Relaxed structures: AuSn2

Shear strain was applied to AuSn2 between [11-20] and [0001]. The strain is the decrease of the right angle between them, in hundredths of a radian. Indices refer to the conventional cell of the ordered crystal (R-3m). On the cubic axes of the simpler crystal in which Sn and Au aren't told apart, [0001] is of the type <111> and [11-20] is of the type <110>. Only the atoms relaxed in the strained cells.

AuSn2 (R-3m), relaxed in r2SCAN (our DFT code):
{"group": "R-3m", "cell": {"a": 4.657, "c": 12.126}, "sites": [["Au", "3a", 0, 0, 0], ["Sn", "6c", 0, 0, 0.2445]]}

AuSn2 (R-3m), relaxed in SOGGA (VASP):
{"group": "R-3m", "cell": {"a": 4.611, "c": 11.933}, "sites": [["Au", "3a", 0, 0, 0], ["Sn", "6c", 0, 0, 0.2451]]}

AuSn2 (R-3m), relaxed in optB88-vdW (CP2K):
{"group": "R-3m", "cell": {"a": 4.76, "c": 12.473}, "sites": [["Au", "3a", 0, 0, 0], ["Sn", "6c", 0, 0, 0.2445]]}

AuSn2 (R-3m), +0.75% shear strain between [11-20] and [0001], relaxed in r2SCAN (our DFT code):
{"group": "P-1", "cell": {"a": 4.657, "b": 4.657, "c": 4.84, "alpha": 89.82, "beta": 61.45, "gamma": 60.0}, "sites": [["Au", "1a", 0, 0, 0], ["Sn", "2i", 0.4899, 0.7546, 0.2664]]}

AuSn2 (R-3m), +0.75% shear strain between [11-20] and [0001], relaxed in PBEsol (our DFT code):
{"group": "P-1", "cell": {"a": 4.637, "b": 4.637, "c": 4.796, "alpha": 61.29, "beta": 89.82, "gamma": 60.0}, "sites": [["Au", "1a", 0, 0, 0], ["Sn", "2i", 0.246, 0.5088, 0.7357]]}

AuSn2 (R-3m), +0.75% shear strain between [11-20] and [0001], relaxed in SOGGA (VASP):
{"group": "P-1", "cell": {"a": 4.611, "b": 4.611, "c": 4.772, "alpha": 89.82, "beta": 61.32, "gamma": 60.0}, "sites": [["Au", "1a", 0, 0, 0], ["Sn", "2i", 0.4909, 0.7542, 0.2648]]}

AuSn2 (R-3m), +0.75% shear strain between [11-20] and [0001], relaxed in optB88-vdW (CP2K):
{"group": "P-1", "cell": {"a": 4.761, "b": 4.761, "c": 4.969, "alpha": 89.82, "beta": 61.58, "gamma": 60.0}, "sites": [["Au", "1a", 0, 0, 0], ["Sn", "2i", 0.49, 0.7545, 0.2664]]}

AuSn2 (R-3m), +1.5% shear strain between [11-20] and [0001], relaxed in r2SCAN (our DFT code):
{"group": "P-1", "cell": {"a": 4.657, "b": 4.657, "c": 4.825, "alpha": 61.56, "beta": 89.64, "gamma": 60.0}, "sites": [["Au", "1a", 0, 0, 0], ["Sn", "2i", 0.2462, 0.5094, 0.7335]]}

AuSn2 (R-3m), +1.5% shear strain between [11-20] and [0001], relaxed in PBEsol (our DFT code):
{"group": "P-1", "cell": {"a": 4.637, "b": 4.637, "c": 4.781, "alpha": 89.64, "beta": 61.4, "gamma": 60.0}, "sites": [["Au", "1a", 0, 0, 0], ["Sn", "2i", 0.492, 0.7532, 0.2644]]}

AuSn2 (R-3m), +1.5% shear strain between [11-20] and [0001], relaxed in SOGGA (VASP):
{"group": "P-1", "cell": {"a": 4.611, "b": 4.611, "c": 4.758, "alpha": 89.64, "beta": 61.43, "gamma": 60.0}, "sites": [["Au", "1a", 0, 0, 0], ["Sn", "2i", 0.4917, 0.7534, 0.2648]]}

AuSn2 (R-3m), +1.5% shear strain between [11-20] and [0001], relaxed in optB88-vdW (CP2K):
{"group": "P-1", "cell": {"a": 4.761, "b": 4.761, "c": 4.954, "alpha": 89.64, "beta": 61.69, "gamma": 60.0}, "sites": [["Au", "1a", 0, 0, 0], ["Sn", "2i", 0.4909, 0.7536, 0.2664]]}

AuSn2 (R-3m), +2.25% shear strain between [11-20] and [0001], relaxed in r2SCAN (our DFT code):
{"group": "P-1", "cell": {"a": 4.657, "b": 4.657, "c": 4.811, "alpha": 61.67, "beta": 89.46, "gamma": 60.0}, "sites": [["Au", "1a", 0, 0, 0], ["Sn", "2i", 0.2469, 0.5087, 0.7333]]}

AuSn2 (R-3m), +2.25% shear strain between [11-20] and [0001], relaxed in PBEsol (our DFT code):
{"group": "P-1", "cell": {"a": 4.637, "b": 4.637, "c": 4.767, "alpha": 89.46, "beta": 61.51, "gamma": 60.0}, "sites": [["Au", "1a", 0, 0, 0], ["Sn", "2i", 0.4926, 0.7524, 0.2646]]}

AuSn2 (R-3m), +2.25% shear strain between [11-20] and [0001], relaxed in SOGGA (VASP):
{"group": "P-1", "cell": {"a": 4.611, "b": 4.611, "c": 4.743, "alpha": 89.46, "beta": 61.54, "gamma": 60.0}, "sites": [["Au", "1a", 0, 0, 0], ["Sn", "2i", 0.4923, 0.7526, 0.265]]}

AuSn2 (R-3m), +2.25% shear strain between [11-20] and [0001], relaxed in HSE06 (our DFT code):
{"group": "P-1", "cell": {"a": 4.7, "b": 4.744, "c": 4.749, "alpha": 119.42, "beta": 90.53, "gamma": 119.63}, "sites": [["Au", "1a", 0, 0, 0], ["Sn", "2i", 0.2477, 0.4973, 0.7476]]}

AuSn2 (R-3m), +2.25% shear strain between [11-20] and [0001], relaxed in optB88-vdW (CP2K):
{"group": "P-1", "cell": {"a": 4.761, "b": 4.761, "c": 4.939, "alpha": 89.46, "beta": 61.8, "gamma": 60.0}, "sites": [["Au", "1a", 0, 0, 0], ["Sn", "2i", 0.4917, 0.7528, 0.2665]]}
